Relaxed structures: LiRhO2

In LiRhO2, every Rh atom was replaced by Al or Ga. Each began in the structure of LiRhO2, and the atoms and the lattice relaxed within its symmetry.

LiRhO2 (R-3m), relaxed in PW91 (VASP):
{"group": "R-3m", "cell": {"a": 3.079, "c": 14.145}, "sites": [["Li", "3b", 0, 0, 0.5], ["O", "6c", 0, 0, 0.2575], ["Rh", "3a", 0, 0, 0]]}

LiRhO2 (R-3m), relaxed in MS2 (GPAW):
{"group": "R-3m", "cell": {"a": 3.048, "c": 14.233}, "sites": [["Li", "3b", 0, 0, 0.5], ["O", "6c", 0, 0, 0.256], ["Rh", "3a", 0, 0, 0]]}

LiAlO2 (R-3m), relaxed in PW91 (VASP):
{"group": "R-3m", "cell": {"a": 2.824, "c": 14.325}, "sites": [["Al", "3a", 0, 0, 0], ["Li", "3b", 0, 0, 0.5], ["O", "6c", 0, 0, 0.2616]]}

LiGaO2 (R-3m), relaxed in PW91 (VASP):
{"group": "R-3m", "cell": {"a": 2.949, "c": 14.604}, "sites": [["Ga", "3a", 0, 0, 0], ["Li", "3b", 0, 0, 0.5], ["O", "6c", 0, 0, 0.2582]]}

LiGaO2 (R-3m), relaxed in MS2 (GPAW):
{"group": "R-3m", "cell": {"a": 2.927, "c": 14.525}, "sites": [["Ga", "3a", 0, 0, 0], ["Li", "3b", 0, 0, 0.5], ["O", "6c", 0, 0, 0.2576]]}

LiGaO2 (R-3m), held on the lattice of LiRhO2, relaxed in PBEsol (Quantum ESPRESSO):
{"group": "R-3m", "cell": {"a": 3.049, "c": 13.904}, "sites": [["Ga", "3a", 0, 0, 0], ["Li", "3b", 0, 0, 0.5], ["O", "6c", 0, 0, 0.2586]]}

LiGaO2 (R-3m), held on the lattice of LiRhO2, relaxed in PW91 (VASP):
{"group": "R-3m", "cell": {"a": 3.08, "c": 14.145}, "sites": [["Ga", "3a", 0, 0, 0], ["Li", "3b", 0, 0, 0.5], ["O", "6c", 0, 0, 0.2588]]}
